Relaxed structures: LuSe5

Biaxial strain was applied to LuSe5 in the (010) plane. Positive strain is tensile. The atoms and the rest of the lattice relaxed, so that the only stress is the imposed one.

LuSe5 (Cmcm), -3% biaxial strain in the (010) plane, relaxed in r2SCAN+D3(BJ) (VASP):
{"group": "Cmcm", "cell": {"a": 3.743, "b": 15.007, "c": 10.846}, "sites": [["Lu", "4c", 0, 0.1417, 0.75], ["Se", "4c", 0, 0.2037, 0.25], ["Se", "8f", 0, 0.2792, 0.5735], ["Se", "8f", 0, 0.4685, 0.139]]}

LuSe5 (Cmcm), -3% biaxial strain in the (010) plane, relaxed in rev-vdW-DF2 (VASP):
{"group": "Cmcm", "cell": {"a": 3.792, "b": 14.854, "c": 10.82}, "sites": [["Lu", "4c", 0, 0.1424, 0.75], ["Se", "4c", 0, 0.2009, 0.25], ["Se", "8f", 0, 0.2826, 0.5724], ["Se", "8f", 0, 0.4668, 0.1364]]}

LuSe5 (Cmcm), -1.5% biaxial strain in the (010) plane, relaxed in r2SCAN+D3(BJ) (VASP):
{"group": "Cmcm", "cell": {"a": 3.801, "b": 14.948, "c": 11.014}, "sites": [["Lu", "4c", 0, 0.1383, 0.75], ["Se", "4c", 0, 0.2071, 0.25], ["Se", "8f", 0, 0.2759, 0.5745], ["Se", "8f", 0, 0.4704, 0.1406]]}

LuSe5 (Cmcm), -1.5% biaxial strain in the (010) plane, relaxed in rev-vdW-DF2 (VASP):
{"group": "Cmcm", "cell": {"a": 3.85, "b": 14.774, "c": 10.987}, "sites": [["Lu", "4c", 0, 0.1395, 0.75], ["Se", "4c", 0, 0.204, 0.25], ["Se", "8f", 0, 0.2796, 0.5733], ["Se", "8f", 0, 0.4683, 0.1381]]}

LuSe5 (Cmcm), +1.5% biaxial strain in the (010) plane, relaxed in r2SCAN+D3(BJ) (VASP):
{"group": "Cmcm", "cell": {"a": 3.917, "b": 14.723, "c": 11.349}, "sites": [["Lu", "4c", 0, 0.1313, 0.75], ["Se", "4c", 0, 0.2131, 0.25], ["Se", "8f", 0, 0.2692, 0.5758], ["Se", "8f", 0, 0.475, 0.1441]]}

LuSe5 (Cmcm), +1.5% biaxial strain in the (010) plane, relaxed in rev-vdW-DF2 (VASP):
{"group": "Cmcm", "cell": {"a": 3.968, "b": 14.495, "c": 11.322}, "sites": [["Lu", "4c", 0, 0.1335, 0.75], ["Se", "4c", 0, 0.2087, 0.25], ["Se", "8f", 0, 0.2739, 0.5747], ["Se", "8f", 0, 0.4716, 0.1418]]}

LuSe5 (Cmcm), +3% biaxial strain in the (010) plane, relaxed in r2SCAN+D3(BJ) (VASP):
{"group": "Cmcm", "cell": {"a": 3.975, "b": 14.479, "c": 11.517}, "sites": [["Lu", "4c", 0, 0.1274, 0.75], ["Se", "4c", 0, 0.2155, 0.25], ["Se", "8f", 0, 0.2658, 0.5757], ["Se", "8f", 0, 0.4778, 0.1459]]}

LuSe5 (Cmcm), +3% biaxial strain in the (010) plane, relaxed in rev-vdW-DF2 (VASP):
{"group": "Cmcm", "cell": {"a": 4.026, "b": 14.268, "c": 11.489}, "sites": [["Lu", "4c", 0, 0.131, 0.75], ["Se", "4c", 0, 0.2105, 0.25], ["Se", "8f", 0, 0.2708, 0.5747], ["Se", "8f", 0, 0.4741, 0.144]]}

LuSe5 (Cmcm), +3% biaxial strain in the (010) plane, other dimensions held, relaxed in r2SCAN+D3(BJ) (VASP):
{"group": "Cmcm", "cell": {"a": 3.975, "b": 14.88, "c": 11.517}, "sites": [["Lu", "4c", 0, 0.1294, 0.75], ["Se", "4c", 0, 0.217, 0.25], ["Se", "8f", 0, 0.2654, 0.5763], ["Se", "8f", 0, 0.4743, 0.1459]]}

LuSe5 (Cmcm), +3% biaxial strain in the (010) plane, other dimensions held, relaxed in rev-vdW-DF2 (VASP):
{"group": "Cmcm", "cell": {"a": 4.026, "b": 14.665, "c": 11.489}, "sites": [["Lu", "4c", 0, 0.1303, 0.75], ["Se", "4c", 0, 0.2137, 0.25], ["Se", "8f", 0, 0.2687, 0.576], ["Se", "8f", 0, 0.4724, 0.1437]]}
